Relaxed structures: Nb2Cr2CN

In Nb2Cr2CN, one Cr atom in 8 (next to 1 N) was replaced by Mn or Co. All runs used one cell of 24 atoms, in which the atoms and the lattice relaxed.

Nb2Cr2CN (P4mm), relaxed in LDA (VASP):
{"group": "P4mm", "cell": {"a": 3.021, "c": 7.169}, "sites": [["C", "1a", 0, 0, 0.8559], ["Cr", "1a", 0, 0, 0.5792], ["Cr", "1b", 0.5, 0.5, 0.419], ["N", "1b", 0.5, 0.5, 0.1455], ["Nb", "1a", 0, 0, 0.1678], ["Nb", "1b", 0.5, 0.5, 0.8327]]}

Mn substituting for Cr (next to 1 N) in Nb2Cr2CN (P4mm), 1 in 8, relaxed in LDA (VASP) (doubtful):
{"group": "I4mm", "cell": {"a": 6.037, "c": 14.319}, "sites": [["C", "8c", 0.2499, 0.2499, 0.8218], ["Cr", "2a", 0, 0, 0.04], ["Cr", "4b", 0, 0.5, 0.0403], ["Cr", "8c", 0.2498, 0.2498, 0.4602], ["Mn", "2a", 0, 0, 0.5425], ["N", "2a", 0, 0, 0.1772], ["N", "2a", 0, 0, 0.677], ["N", "4b", 0, 0.5, 0.177], ["Nb", "2a", 0, 0, 0.3345], ["Nb", "2a", 0, 0, 0.8337], ["Nb", "4b", 0, 0.5, 0.3333], ["Nb", "8c", 0.2497, 0.2497, 0.6664]]}

Co substituting for Cr (next to 1 N) in Nb2Cr2CN (P4mm), 1 in 8, spin-polarized, relaxed in LDA (VASP):
{"group": "I4mm", "cell": {"a": 6.053, "c": 14.255}, "sites": [["C", "8c", 0.2499, 0.2499, 0.8221], ["Co", "2a", 0, 0, 0.5459], ["Cr", "2a", 0, 0, 0.0386], ["Cr", "4b", 0, 0.5, 0.0388], ["Cr", "8c", 0.2461, 0.2461, 0.9603], ["N", "2a", 0, 0, 0.1768], ["N", "2a", 0, 0, 0.6779], ["N", "4b", 0, 0.5, 0.1758], ["Nb", "2a", 0, 0, 0.3358], ["Nb", "2a", 0, 0, 0.8328], ["Nb", "4b", 0, 0.5, 0.3319], ["Nb", "8c", 0.2484, 0.2484, 0.6674]]}
